Relaxed structures: Pd3Au2AgSn6

Films of Pd3Au2AgSn6 with (100) faces were cut to different thicknesses. Each has the bulk's composition, and bare surfaces. Indices refer to the conventional cell of the ordered crystal (C2/m). The in-plane lattice was held at the bulk's, and all atoms relaxed.

Pd3Au2AgSn6 (C2/m), relaxed in PBEsol:
{"group": "C2/m", "cell": {"a": 13.265, "b": 4.187, "c": 9.079, "beta": 95.08}, "sites": [["Ag", "2d", 0, 0.5, 0.5], ["Au", "4i", 0.1662, 0, 0.8319], ["Pd", "2a", 0, 0, 0], ["Pd", "4i", 0.1652, 0.5, 0.3329], ["Sn", "4i", 0.0346, 0, 0.3], ["Sn", "4i", 0.1334, 0.5, 0.0316], ["Sn", "4i", 0.2018, 0.5, 0.6337]]}

The (100) surface of Pd3Au2AgSn6 (C2/m), 6.6 Å film, relaxed in r2SCAN:
12
Lattice="4.2106 0 0 0 9.1401 0 0 0 18.3289" pbc="T T F"
Sn 0 3.141 6.354
Pd 0 5.804 6.946
Au 2.105 1.502 7.148
Sn 0 8.552 7.419
Sn 2.105 5.875 8.495
Ag 0 3.984 9.164
Pd 2.105 8.554 9.164
Sn 2.105 2.092 9.834
Sn 0 8.555 10.91
Au 2.105 6.465 11.181
Pd 0 2.163 11.383
Sn 0 4.826 11.975

The (100) surface of Pd3Au2AgSn6 (C2/m), 6.6 Å film, relaxed in PBEsol:
12
Lattice="4.1855 0 0 0 9.0815 0 0 0 18.3289" pbc="T T F"
Sn 0 3.121 6.4
Pd 0 5.773 6.956
Au 2.093 1.463 7.155
Sn 0 8.491 7.418
Sn 2.093 5.82 8.508
Ag 0 3.958 9.164
Pd 2.093 8.499 9.164
Sn 2.093 2.096 9.821
Sn 0 8.506 10.911
Au 2.093 6.453 11.174
Pd 0 2.143 11.373
Sn 0 4.795 11.929

The (100) surface of Pd3Au2AgSn6 (C2/m), 13.2 Å film, relaxed in r2SCAN:
24
Lattice="4.2106 0 0 0 9.1401 0 0 0 24.9347" pbc="T T F"
Sn 0 3.933 6.275
Au 2.105 2.203 6.989
Sn 0 0.109 7.153
Pd 0 6.516 7.484
Pd 2.105 8.551 8.806
Sn 2.105 5.828 8.866
Ag 0 3.924 9.1
Sn 2.105 2.007 9.714
Sn 0 8.695 10.724
Pd 0 2.301 11.386
Au 2.105 6.942 11.434
Sn 0 5.017 11.79
Sn 2.105 2.364 13.144
Au 0 0.438 13.501
Pd 2.105 5.08 13.549
Sn 2.105 7.825 14.211
Sn 0 5.374 15.22
Ag 2.105 3.456 15.835
Sn 0 1.552 16.069
Pd 0 7.97 16.128
Pd 2.105 0.865 17.451
Sn 2.105 7.272 17.781
Au 0 5.177 17.946
Sn 2.105 3.448 18.66

The (100) surface of Pd3Au2AgSn6 (C2/m), 13.2 Å film, relaxed in PBEsol:
24
Lattice="4.1855 0 0 0 9.0815 0 0 0 24.9347" pbc="T T F"
Sn 0 4.116 6.336
Au 2.093 2.39 7.084
Sn 0 0.293 7.242
Pd 0 6.647 7.619
Pd 2.093 8.499 8.84
Sn 2.093 5.763 8.889
Ag 0 3.865 9.119
Sn 2.093 1.983 9.782
Sn 0 8.637 10.724
Pd 0 2.303 11.43
Au 2.093 6.911 11.444
Sn 0 5.002 11.75
Sn 2.093 2.332 13.185
Au 0 0.422 13.49
Pd 2.093 5.03 13.504
Sn 2.093 7.778 14.211
Sn 0 5.351 15.153
Ag 2.093 3.468 15.815
Sn 0 1.57 16.046
Pd 0 7.916 16.095
Pd 2.093 0.686 17.315
Sn 2.093 7.041 17.692
Au 0 4.943 17.851
Sn 2.093 3.217 18.598

The (100) surface of Pd3Au2AgSn6 (C2/m), 19.8 Å film, relaxed in r2SCAN:
36
Lattice="4.2106 0 0 0 9.1401 0 0 0 31.5404" pbc="T T F"
Sn 0 3.939 6.259
Au 2.105 2.186 6.919
Sn 0 0.099 7.038
Pd 0 6.519 7.419
Pd 2.105 8.542 8.689
Sn 2.105 5.827 8.793
Ag 0 3.941 9.091
Sn 2.105 1.988 9.644
Sn 0 8.695 10.645
Pd 0 2.27 11.328
Au 2.105 6.932 11.335
Sn 0 4.996 11.8
Sn 2.105 2.408 13.101
Au 0 0.563 13.537
Pd 2.105 5.122 13.545
Sn 2.105 7.853 13.999
Sn 0 5.274 15.28
Ag 2.105 3.397 15.77
Pd 0 7.967 15.77
Sn 0 1.52 16.26
Sn 2.105 8.081 17.541
Pd 2.105 1.672 17.995
Au 0 6.231 18.004
Sn 2.105 4.386 18.44
Sn 0 1.798 19.74
Pd 0 4.524 20.213
Au 2.105 9.003 20.206
Sn 0 7.239 20.896
Sn 2.105 4.807 21.897
Ag 0 2.853 22.449
Sn 2.105 0.967 22.747
Pd 2.105 7.392 22.851
Pd 0 0.275 24.122
Sn 0 6.695 24.502
Au 2.105 4.608 24.622
Sn 0 2.855 25.281

The (100) surface of Pd3Au2AgSn6 (C2/m), 19.8 Å film, relaxed in PBEsol:
36
Lattice="4.1855 0 0 0 9.0815 0 0 0 31.5404" pbc="T T F"
Sn 0 4.076 6.345
Au 2.093 2.333 7.047
Sn 0 0.254 7.181
Pd 0 6.613 7.569
Sn 2.093 5.734 8.838
Pd 2.093 8.468 8.768
Ag 0 3.859 9.142
Sn 2.093 1.946 9.743
Sn 0 8.609 10.694
Pd 0 2.253 11.4
Au 2.093 6.857 11.362
Sn 0 4.951 11.814
Sn 2.093 2.36 13.162
Au 0 0.511 13.536
Pd 2.093 5.067 13.553
Sn 2.093 7.77 14.015
Sn 0 5.232 15.298
Ag 2.093 3.375 15.77
Pd 0 7.916 15.77
Sn 0 1.518 16.242
Sn 2.093 8.062 17.526
Pd 2.093 1.684 17.987
Au 0 6.24 18.005
Sn 2.093 4.391 18.378
Sn 0 1.8 19.727
Pd 0 4.498 20.141
Au 2.093 8.975 20.179
Sn 0 7.223 20.846
Sn 2.093 4.804 21.798
Ag 0 2.891 22.399
Sn 2.093 1.016 22.703
Pd 2.093 7.364 22.772
Pd 0 0.137 23.971
Sn 0 6.497 24.359
Au 2.093 4.418 24.493
Sn 0 2.674 25.196
